Relaxed structures: Pt4Bi7Sb

One point defect at a time was put into Pt4Bi7Sb: Sb-on-Pt antisite (next to 6 Bi); Pt-on-Bi antisite (site 3 of 3). The perfect cell has 24 atoms. Its lattice was held, and the atoms relaxed.

Pt4Bi7Sb (R3), relaxed in PBEsol (VASP):
{"group": "R3", "cell": {"a": 9.393, "c": 11.756}, "sites": [["Bi", "3a", 0, 0, 0.8729], ["Bi", "9b", 0.0079, 0.2543, 0.6249], ["Bi", "9b", 0.0892, 0.6748, 0.0426], ["Pt", "3a", 0, 0, 0.5014], ["Pt", "9b", 0.1709, 0.829, 0.8324], ["Sb", "3a", 0, 0, 0.1262]]}

A neutral Sb-on-Pt antisite (next to 6 Bi) in Pt4Bi7Sb (R3), 24-atom cell, relaxed in PBEsol (VASP):
{"group": "R3", "cell": {"a": 9.393, "c": 23.511}, "sites": [["Bi", "3a", 0, 0, 0.0643], ["Bi", "3a", 0, 0, 0.5642], ["Bi", "9b", 0.0079, 0.7353, 0.6833], ["Bi", "9b", 0.0097, 0.7534, 0.1879], ["Bi", "9b", 0.0704, 0.3967, 0.483], ["Bi", "9b", 0.0888, 0.4131, 0.978], ["Pt", "3a", 0, 0, 0.2491], ["Pt", "9b", 0.171, 0.8287, 0.5837], ["Pt", "9b", 0.1711, 0.3427, 0.0836], ["Sb", "3a", 0, 0, 0.4372], ["Sb", "3a", 0, 0, 0.7494], ["Sb", "3a", 0, 0, 0.9374]]}

A neutral Pt-on-Bi antisite (site 3 of 3) in Pt4Bi7Sb (R3), 24-atom cell, relaxed in PBEsol (VASP):
{"group": "R3", "cell": {"a": 9.393, "c": 23.511}, "sites": [["Bi", "3a", 0, 0, 0.0623], ["Bi", "9b", 0.0015, 0.2476, 0.8114], ["Bi", "9b", 0.0066, 0.7566, 0.685], ["Bi", "9b", 0.02, 0.7551, 0.1894], ["Bi", "9b", 0.0931, 0.4146, 0.9794], ["Pt", "3a", 0, 0, 0.2493], ["Pt", "3a", 0, 0, 0.561], ["Pt", "3a", 0, 0, 0.7486], ["Pt", "9b", 0.1625, 0.3379, 0.5817], ["Pt", "9b", 0.1698, 0.8262, 0.0844], ["Sb", "3a", 0, 0, 0.4501], ["Sb", "3a", 0, 0, 0.9351]]}
